Relaxed structures: HfSnS4

In a sheet of HfSnS4, every S atom was replaced by O, Se or Te. Each began in the structure of HfSnS4, and the atoms and the in-plane lattice relaxed within its symmetry.

A sheet of HfSnO4, relaxed in PBEsol (VASP):
6
Lattice="0 -5.586 0 3.2019 0 0 0 0 15.4223" pbc="T T F"
O 1.601 -4.6 6.746
O 0 -1.803 6.723
Hf 0 -5.517 7.711
Sn 1.601 -2.724 7.711
O 0 -3.645 8.699
O 1.601 -0.848 8.676

A sheet of HfSnTe4, relaxed in PBEsol (VASP):
6
Lattice="0 -7.1211 0 3.9082 0 0 0 0 16.3484" pbc="T T F"
Te 1.954 -5.912 6.406
Te 0 -2.166 6.415
Hf 0 -7.033 8.174
Sn 1.954 -3.473 8.174
Te 0 -4.779 9.933
Te 1.954 -1.033 9.942

A sheet of HfSnSe4, held on the lattice of HfSnS4, relaxed in PBEsol (VASP):
6
Lattice="0 -6.3366 0 3.6087 0 0 0 0 15.9389" pbc="T T F"
Se 1.804 -5.26 6.326
Se 0 -2 6.326
Hf 0 -6.258 7.969
Sn 1.804 -3.09 7.969
Se 0 -4.18 9.612
Se 1.804 -0.92 9.611
